Relaxed structures: GaAl3BAs5

Films of GaAl3BAs5 were cut with (010) or (100) faces. Each has the bulk's composition, and bare surfaces. Indices refer to the conventional cell of the ordered crystal (Imm2). On the tetragonal axes of the simpler crystal in which B and Ga aren't told apart, (010) is of the type {100} and (100) is of the type {100}. The in-plane lattice was held at the bulk's, and all atoms relaxed.

GaAl3BAs5 (Imm2), relaxed in HSE06 (VASP):
{"group": "Imm2", "cell": {"a": 3.863, "b": 3.864, "c": 27.995}, "sites": [["Al", "2a", 0, 0, 0.007], ["Al", "2a", 0, 0, 0.1931], ["Al", "2a", 0, 0, 0.4023], ["As", "2b", 0, 0.5, 0.06], ["As", "2b", 0, 0.5, 0.2453], ["As", "2b", 0, 0.5, 0.4547], ["As", "2b", 0, 0.5, 0.64], ["As", "2b", 0, 0.5, 0.85], ["B", "2a", 0, 0, 0.6], ["Ga", "2a", 0, 0, 0.7976]]}

The (010) surface of GaAl3BAs5 (Imm2), 7.7 Å film, relaxed in HSE06 (VASP):
40
Lattice="3.8632 0 0 0 27.995 0 0 0 18.7959" pbc="T T F"
As 0 23.876 5.949
As 0 12.553 6.215
As 0 6.774 6.42
As 0 17.745 6.393
As 0 1.982 6.485
Al 1.932 25.047 6.749
Al 1.932 13.79 6.896
Al 1.932 19.075 6.864
Ga 1.932 8.008 7.139
B 1.932 2.747 7.258
Ga 0 22.573 8.045
As 1.932 21.083 8.183
Al 0 0.331 8.318
B 0 16.83 8.298
Al 0 11.389 8.374
As 1.932 15.688 8.393
As 1.932 26.839 8.371
Al 0 5.614 8.588
As 1.932 9.912 8.628
As 1.932 4.095 8.788
As 0 18.093 10.008
Al 1.932 19.611 10.208
As 0 23.909 10.168
As 0 1.69 10.403
As 0 12.841 10.425
Al 1.932 25.387 10.422
B 1.932 2.832 10.498
Al 1.932 14.329 10.478
As 0 7.086 10.613
Ga 1.932 8.576 10.751
B 0 16.745 11.538
Ga 0 22.005 11.657
Al 0 5.078 11.932
Al 0 27.788 11.9
Al 0 11.049 12.047
As 1.932 15.98 12.311
As 1.932 3.748 12.403
As 1.932 20.772 12.376
As 1.932 26.55 12.58
As 1.932 9.879 12.847

The (010) surface of GaAl3BAs5 (Imm2), 7.7 Å film, relaxed in PBEsol (VASP):
40
Lattice="3.8634 0 0 0 28.0153 0 0 0 18.7959" pbc="T T F"
As 0 23.994 5.934
As 0 12.47 6.122
As 0 17.787 6.246
As 0 6.674 6.521
As 0 2.016 6.625
Al 1.932 13.72 6.824
Al 1.932 19.115 6.785
Al 1.932 25.132 6.811
Ga 1.932 7.922 7.231
B 1.932 2.761 7.408
Ga 0 22.647 7.995
B 0 16.838 8.13
As 1.932 21.154 8.073
As 1.932 15.703 8.223
Al 0 11.365 8.315
Al 0 0.367 8.463
As 1.932 26.888 8.481
As 1.932 9.89 8.634
Al 0 5.615 8.745
As 1.932 4.088 8.954
As 0 18.096 9.842
Al 1.932 19.623 10.051
As 0 23.897 10.162
As 0 12.88 10.314
Al 1.932 14.375 10.333
Al 1.932 25.373 10.481
As 0 1.695 10.573
B 1.932 2.83 10.666
As 0 7.146 10.723
Ga 1.932 8.64 10.801
B 0 16.769 11.387
Ga 0 21.93 11.565
Al 0 5.107 12.011
Al 0 11.124 11.985
Al 0 27.728 11.972
As 1.932 16.024 12.171
As 1.932 20.682 12.275
As 1.932 3.779 12.55
As 1.932 26.477 12.674
As 1.932 9.986 12.862

The (010) surface of GaAl3BAs5 (Imm2), 7.7 Å film, relaxed in r2SCAN (VASP):
40
Lattice="3.8703 0 0 0 27.9837 0 0 0 18.7959" pbc="T T F"
As 0 23.857 5.954
As 0 12.547 6.222
As 0 6.778 6.419
As 0 17.747 6.388
As 0 1.975 6.481
Al 1.935 25.032 6.737
Al 1.935 19.078 6.846
Al 1.935 13.784 6.887
Ga 1.935 8.006 7.131
B 1.935 2.749 7.248
Ga 0 22.563 8.052
As 1.935 21.075 8.181
Al 0 0.324 8.312
B 0 16.83 8.299
Al 0 11.381 8.379
As 1.935 15.673 8.395
As 1.935 26.823 8.359
Al 0 5.616 8.586
As 1.935 9.906 8.622
As 1.935 4.102 8.773
As 0 18.094 10.023
Al 1.935 19.608 10.21
As 0 23.898 10.174
As 0 1.681 10.401
As 0 12.831 10.437
Al 1.935 25.373 10.417
B 1.935 2.838 10.497
Al 1.935 14.316 10.484
As 0 7.083 10.615
Ga 1.935 8.571 10.744
B 0 16.741 11.548
Ga 0 21.998 11.665
Al 0 5.086 11.949
Al 0 27.776 11.909
Al 0 11.04 12.059
As 1.935 15.967 12.315
As 1.935 3.755 12.407
As 1.935 20.77 12.377
As 1.935 26.539 12.574
As 1.935 9.865 12.842

The (100) surface of GaAl3BAs5 (Imm2), 7.7 Å film, relaxed in HSE06 (VASP):
40
Lattice="27.995 0 0 0 3.8636 0 0 0 18.795" pbc="T T F"
As 9.7 0 5.929
As 21.073 0 6.235
As 15.867 0 6.374
As 3.579 0 6.482
As 26.822 0 6.453
Ga 8.521 1.932 6.725
Al 14.538 1.932 6.847
Al 19.821 1.932 6.903
Al 25.604 1.932 7.181
B 2.824 1.932 7.265
Al 11.023 0 8.003
As 12.512 1.932 8.141
Al 5.249 0 8.297
B 16.773 0 8.285
As 6.732 1.932 8.346
Ga 22.218 0 8.417
As 17.916 1.932 8.393
Al 27.976 0 8.618
As 23.7 1.932 8.672
As 1.498 1.932 8.813
As 15.495 0 9.982
As 9.703 0 10.123
Al 13.978 1.932 10.177
As 3.918 0 10.403
As 20.73 0 10.449
Ga 8.221 1.932 10.378
B 2.776 1.932 10.51
Al 19.246 1.932 10.498
As 26.509 0 10.654
Al 25.021 1.932 10.792
B 16.822 0 11.53
Al 11.607 0 11.614
Al 0.54 0 11.948
Al 5.824 0 11.892
Ga 22.519 0 12.07
As 12.824 1.932 12.342
As 17.576 1.932 12.313
As 1.87 1.932 12.421
As 7.075 1.932 12.56
As 23.698 1.932 12.866

The (100) surface of GaAl3BAs5 (Imm2), 7.7 Å film, relaxed in r2SCAN (VASP):
40
Lattice="27.9837 0 0 0 3.8705 0 0 0 18.795" pbc="T T F"
As 9.691 0 5.938
As 21.072 0 6.238
As 15.854 0 6.362
As 3.585 0 6.483
As 26.807 0 6.458
Ga 8.519 1.935 6.728
Al 14.524 1.935 6.821
Al 19.821 1.935 6.891
Al 25.586 1.935 7.164
B 2.822 1.935 7.262
Al 11.02 0 8.008
As 12.508 1.935 8.131
Al 5.253 0 8.298
B 16.762 0 8.278
As 6.732 1.935 8.344
Ga 22.211 0 8.418
As 17.92 1.935 8.386
Al 27.961 0 8.622
As 23.69 1.935 8.664
As 1.491 1.935 8.806
As 15.483 0 9.99
As 9.698 0 10.131
Al 13.97 1.935 10.173
As 3.928 0 10.409
Ga 8.219 1.935 10.377
As 20.724 0 10.451
B 2.77 1.935 10.517
Al 19.245 1.935 10.497
As 26.5 0 10.664
Al 25.012 1.935 10.787
B 16.814 0 11.533
Al 11.594 0 11.631
Al 5.829 0 11.904
Al 0.532 0 11.974
Ga 22.511 0 12.067
As 12.815 1.935 12.337
As 17.577 1.935 12.313
As 1.862 1.935 12.433
As 7.081 1.935 12.557
As 23.683 1.935 12.857
